Relaxed structures: ZnS

One point defect at a time was put into ZnS: S vacancy (site 3 of 5); Zn vacancy (site 5 of 5). The perfect cell has 40 atoms. Its lattice was held, and the atoms relaxed.

A neutral S vacancy (site 3 of 5) in ZnS (R3m), 40-atom cell, relaxed in PBEsol (Quantum ESPRESSO):
39
Lattice="-3.7834 -6.553 0 -3.7834 6.553 0 3.7834 2.1843 -15.4772" pbc="T T T"
Zn -0.029 2.201 -15.454
S -0.005 0 -14.703
S 1.889 3.28 -14.703
S 0.007 6.549 -14.704
S -1.921 3.293 -14.616
Zn -0.017 -0.006 -12.372
Zn 1.889 3.295 -12.372
Zn -0.048 6.581 -12.368
Zn -2.005 3.342 -12.262
S -1.92 -1.076 -11.61
S -0.047 2.212 -11.622
S -3.872 2.168 -11.445
S -1.922 5.546 -11.445
Zn -0.45 2.444 -9.412
Zn -1.788 -1.152 -9.3
Zn -4.097 1.918 -9.038
Zn -1.818 5.866 -9.038
S 0.082 -2.232 -8.53
S -1.942 1.033 -8.497
S 0.026 4.442 -8.497
Zn -5.482 0.981 -6.73
Zn -3.721 -2.256 -6.163
Zn -1.799 1.074 -6.163
Zn -3.73 4.338 -6.215
S 0.194 2.072 -5.566
S -3.757 2.122 -5.503
S -1.825 5.47 -5.503
S -1.836 -1.124 -5.4
Zn -3.708 -4.412 -3.213
Zn -5.638 -1.091 -3.167
Zn -3.766 2.152 -3.167
Zn -1.864 -1.108 -3.082
S -1.841 3.248 -2.415
S -1.859 -3.306 -2.333
S -3.766 -0.01 -2.309
S 0.042 -0.014 -2.333
Zn -1.884 3.272 -0.066
Zn -7.562 0.004 -0.007
Zn -5.676 3.27 -0.007

A neutral S vacancy (site 3 of 5) in ZnS (R3m), 40-atom cell, relaxed in LDA (CP2K):
39
Lattice="-3.7506 -6.4962 0 -3.7506 6.4962 0 3.7506 2.1654 -15.3562" pbc="T T T"
Zn -0.029 2.182 -15.334
S -0.004 -0.001 -14.589
S 1.874 3.252 -14.589
S 0.007 6.492 -14.591
S -1.903 3.264 -14.497
Zn -0.017 -0.007 -12.276
Zn 1.873 3.266 -12.276
Zn -0.046 6.523 -12.273
Zn -1.984 3.311 -12.159
S -1.903 -1.066 -11.517
S -0.043 2.191 -11.529
S -3.838 2.148 -11.352
S -1.904 5.498 -11.352
Zn -0.424 2.41 -9.331
Zn -1.778 -1.139 -9.226
Zn -4.065 1.905 -8.968
Zn -1.807 5.817 -8.968
S 0.079 -2.211 -8.462
S -1.93 1.026 -8.428
S 0.022 4.406 -8.428
Zn -5.436 0.973 -6.692
Zn -3.699 4.301 -6.164
Zn -3.691 -2.236 -6.112
Zn -1.784 1.066 -6.112
S -3.73 2.102 -5.462
S 0.196 2.052 -5.524
S -1.81 5.427 -5.462
S -1.822 -1.113 -5.356
Zn -3.675 -4.374 -3.191
Zn -5.589 -1.08 -3.145
Zn -1.848 -1.098 -3.057
Zn -3.735 2.132 -3.145
S -1.826 3.22 -2.4
S -1.843 -3.278 -2.315
S -3.734 -0.009 -2.29
S 0.042 -0.013 -2.315
Zn -1.868 3.244 -0.069
Zn -7.494 0.005 -0.009
Zn -5.627 3.24 -0.009

A neutral Zn vacancy (site 5 of 5) in ZnS (R3m), 40-atom cell, relaxed in PBEsol (Quantum ESPRESSO):
{"group": "R3m", "cell": {"a": 7.567, "c": 46.431}, "sites": [["S", "3a", 0, 0, 0.0831], ["S", "3a", 0, 0, 0.2169], ["S", "3a", 0, 0, 0.4835], ["S", "3a", 0, 0, 0.6829], ["S", "3a", 0, 0, 0.9536], ["S", "9b", 0.0004, 0.5002, 0.0832], ["S", "9b", 0.0047, 0.5023, 0.6827], ["S", "9b", 0.1667, 0.3335, 0.8166], ["S", "9b", 0.1668, 0.3337, 0.5504], ["S", "9b", 0.1675, 0.335, 0.2833], ["Zn", "3a", 0, 0, 0.133], ["Zn", "3a", 0, 0, 0.2672], ["Zn", "3a", 0, 0, 0.5338], ["Zn", "3a", 0, 0, 0.7328], ["Zn", "9b", 0.0002, 0.5001, 0.1331], ["Zn", "9b", 0.0005, 0.5002, 0.5335], ["Zn", "9b", 0.0058, 0.5029, 0], ["Zn", "9b", 0.167, 0.334, 0.0651], ["Zn", "9b", 0.1735, 0.347, 0.6008]]}

A neutral Zn vacancy (site 5 of 5) in ZnS (R3m), 40-atom cell, relaxed in LDA (CP2K):
{"group": "R3m", "cell": {"a": 7.501, "c": 46.069}, "sites": [["S", "3a", 0, 0, 0.046], ["S", "3a", 0, 0, 0.3172], ["S", "3a", 0, 0, 0.5165], ["S", "3a", 0, 0, 0.783], ["S", "3a", 0, 0, 0.9169], ["S", "9b", 0, 0.5, 0.5167], ["S", "9b", 0.0005, 0.5002, 0.7828], ["S", "9b", 0.0017, 0.5008, 0.0499], ["S", "9b", 0.167, 0.334, 0.2502], ["S", "9b", 0.1703, 0.3405, 0.6508], ["Zn", "3a", 0, 0, 0.2673], ["Zn", "3a", 0, 0, 0.4661], ["Zn", "3a", 0, 0, 0.7327], ["Zn", "3a", 0, 0, 0.8671], ["Zn", "9b", 0.0002, 0.5001, 0.2684], ["Zn", "9b", 0.0135, 0.5067, 0.7324], ["Zn", "9b", 0.1668, 0.3336, 0.2004], ["Zn", "9b", 0.1669, 0.3338, 0.7998], ["Zn", "9b", 0.1698, 0.3396, 0.3332]]}
